Crystal record: In2TeN (Imma)

In2TeN was built from In2TeS (Ima2; itself made from InTe by substitution) by replacing S by N.

r2SCAN: meta-GGA DFT (VASP), gave the structure
PBE: plane-wave DFT (VASP), relaxed for itself
MACE-MPA-0: machine-learned potential, relaxed for itself

Computing times, on virtual CPUs of a shared server
Method | k-points | One run
r2SCAN (VASP) | 6×6×6 | 3.5 min on 4 CPUs
PBE (VASP) | 6×6×6 | 3.5 min on 2 CPUs
SCAN (VASP) | 6×6×6 | 8.6 min on 2 CPUs
MACE-MPA-0 | n/a | under 1 s on 1 CPU
One run is the wall time to compute the 8-atom cell from scratch, at fixed geometry with those k-points, plus any analysis of its bands, orbitals and charges, which differs between methods.

An atom moved by 1.5 Å as the cell relaxed, so its bonds may not be those that it was built with. The cell's proportions changed by 51% as it relaxed. A machine-learned potential finds that this structure, once disturbed, distorts and gains at least 282 meV per atom. The density of states is a broadened average over interpolated bands, and can be 20% or more from the value at the Fermi level itself.

Orthorhombic, Imma (No. 74), with a = 6.440 Å, b = 6.997 Å, c = 10.173 Å
N 4e (0, 1/4, 0.2165)
In 8g (1/4, 0.037, 1/4)
Te 4e (0, 1/4, 0.6024)

Method | Formation energy (eV/atom) | Volume per atom (Å³) | Density of states at E_F (states/eV per atom)
r2SCAN | 0.238 | 28.65 | 0.43
PBE | 0.336 | 30.90 | 0.51
MACE-MPA-0 | 0.248 | 27.97 | n/a

It has no band gap in r2SCAN.

At 0 K, MACE-MPA-0 finds a vibration that is very soft or unstable. In r2SCAN it is unstable against its elements.